Relaxed structures: MgIr2O4

One point defect at a time was put into MgIr2O4: O vacancy; Mg vacancy; Mg-on-Ir antisite. The perfect cell has 28 atoms. Its lattice was held, and the atoms relaxed.

A neutral O vacancy in MgIr2O4 (Fd-3m), 28-atom cell, relaxed in PBEsol (VASP):
27
Lattice="4.3295 -4.3295 0 4.3295 4.3295 0 0 0 8.6589" pbc="T T T"
O 3.333 -3.333 0.98
O 0.973 -0.973 0.966
Ir 5.4 -3.233 1.093
Ir 7.562 -1.07 1.093
O 5.504 -1.174 1.237
O 3.138 1.192 1.187
Mg 2.157 -2.157 2.149
O 5.486 -3.131 3.171
O 7.461 -1.156 3.171
Ir 3.225 1.105 3.252
Ir 5.381 -1.052 3.374
O 3.345 -0.955 3.353
O 5.285 0.984 3.353
Mg 0.031 -0.031 4.37
O 3.361 0.969 5.304
Ir 3.378 -1.075 5.39
Ir 5.404 0.951 5.39
O 3.172 -3.172 5.49
O 1.263 -1.263 5.512
Mg 6.339 -2.009 6.376
O 3.174 -1.189 7.463
O 5.519 1.155 7.463
Ir 3.259 -3.259 7.563
Ir 1.102 -1.102 7.558
O 0.999 0.984 7.668
O 3.345 3.33 7.668
Mg 4.325 0.004 8.647

A neutral Mg vacancy in MgIr2O4 (Fd-3m), 28-atom cell, relaxed in PBEsol (VASP):
{"group": "P-4m2", "cell": {"a": 6.123, "c": 8.659}, "sites": [["Ir", "4j", 0, 0.2473, 0.3687], ["Ir", "4k", 0.2499, 0.5, 0.1202], ["Mg", "1a", 0, 0, 0], ["Mg", "2g", 0, 0.5, 0.7362], ["O", "4j", 0, 0.2305, 0.6052], ["O", "4j", 0, 0.2738, 0.1267], ["O", "4k", 0.2059, 0.5, 0.3467], ["O", "4k", 0.274, 0.5, 0.8771]]}

A neutral Mg-on-Ir antisite in MgIr2O4 (Fd-3m), 28-atom cell, spin-polarized, relaxed in PBEsol (VASP):
{"group": "P2/m", "cell": {"a": 6.123, "b": 6.123, "c": 8.659, "beta": 90.0}, "sites": [["Ir", "1a", 0, 0, 0], ["Ir", "1f", 0, 0.5, 0.5], ["Ir", "1h", 0.5, 0.5, 0.5], ["Ir", "4o", 0.2578, 0.2498, 0.2465], ["Mg", "1d", 0.5, 0, 0], ["Mg", "2m", 0.2505, 0, 0.6235], ["Mg", "2n", 0.2401, 0.5, 0.8785], ["O", "2m", 0.0287, 0, 0.2383], ["O", "2m", 0.4815, 0, 0.2436], ["O", "2n", 0.0295, 0.5, 0.261], ["O", "2n", 0.4845, 0.5, 0.2606], ["O", "4o", 0.244, 0.2303, 0.0098], ["O", "4o", 0.2507, 0.2725, 0.4858]]}
